Crystal record: AgReS4 (I41/amd)

AgReS4 was derived from CsReO4 (I41/amd) by replacing O by S, then replacing Cs by Tl, then replacing Tl by Ag.

Method
We optimised the atoms and lattice with plane-wave PBE in VASP, keeping the symmetry. We then ran the hybrid HSE06@PBE (GPAW) on the result. For comparison we relaxed it with SCAN (VASP).

Computing times, on virtual CPUs of a shared server
Method | k-points | One run
PBE (VASP) | 4×4×4 | not given
SCAN (VASP) | 4×4×4 | not given
HSE06@PBE (GPAW) | 2×2×2 | 96 s on 4 CPUs
One run is the wall time to compute the 12-atom cell from scratch, at fixed geometry with those k-points, plus any analysis of its bands, orbitals and charges, which differs between methods.

The cell's proportions changed by 78% as it relaxed. A machine-learned potential finds that this structure, once disturbed, distorts and gains at least 95 meV per atom. The relaxed crystal lies within 0.1 Å of the higher symmetry Fd-3m. In a test of crystals so near a higher symmetry, about one in twenty had stopped over 1 meV per atom short of its minimum. Spin-orbit coupling is left out of the properties listed below, though the crystal holds Re. The formation energy's elemental references include the S8 molecule.

Structure
{"space_group": "I41/amd (No. 141, origin choice 1)", "abc_angstrom": [7.668, 7.668, 10.887], "angles": [90, 90, 90], "sites": [["S", "16h", 0.2708, 0, 0.136], ["Ag", "4a", 0, 0, 0], ["Re", "4b", 0, 0, 0.5]]}

Re has 4 S at 2.15 Å; Ag has 4 S at 2.55 Å.

Stability
At 0 K, PBE finds it unstable, with imaginary vibration at the zone centre (down to 42i cm⁻¹).

Properties
Property | Method and value
Band gap (eV) | PBE gives 1.30, HSE06@PBE gives 2.02, SCAN gives 1.40
Formation energy (eV/atom) | PBE gives 0.013
Volume per atom (Å³) | PBE gives 26.68, SCAN gives 25.53
Harmonic-mean electron mass (m_e) | SCAN gives 2.615
Harmonic-mean hole mass (m_e) | PBE gives 1.95, SCAN gives 1.81
Highest TO phonon at Γ (cm⁻¹) | PBE gives 517

In PBE the gap is nearly direct; the valence edge is mainly S p; the conduction edge is mainly Re d and S p. The machine-learned potential PET-MAD-S 1.6 has no result, as it relaxes the crystal to another structure.